Relaxed structures: Sn2GeTe3

In Sn2GeTe3, every Te atom was replaced by S or Se. Each began in the structure of Sn2GeTe3, and the atoms and the lattice relaxed within its symmetry.

Sn2GeS3 (P-3m1), unstable to distortion according to a learned potential, relaxed in PBEsol (VASP):
{"group": "P-3m1", "cell": {"a": 3.963, "c": 9.74}, "sites": [["Ge", "1b", 0, 0, 0.5], ["S", "1a", 0, 0, 0], ["S", "2d", "1/3", "2/3", 0.3498], ["Sn", "2d", "1/3", "2/3", 0.8245]]}

Sn2GeSe3 (P-3m1), unstable to distortion according to a learned potential, relaxed in PBEsol (VASP):
{"group": "P-3m1", "cell": {"a": 4.105, "c": 10.123}, "sites": [["Ge", "1b", 0, 0, 0.5], ["Se", "1a", 0, 0, 0], ["Se", "2d", "1/3", "2/3", 0.3493], ["Sn", "2d", "1/3", "2/3", 0.8251]]}
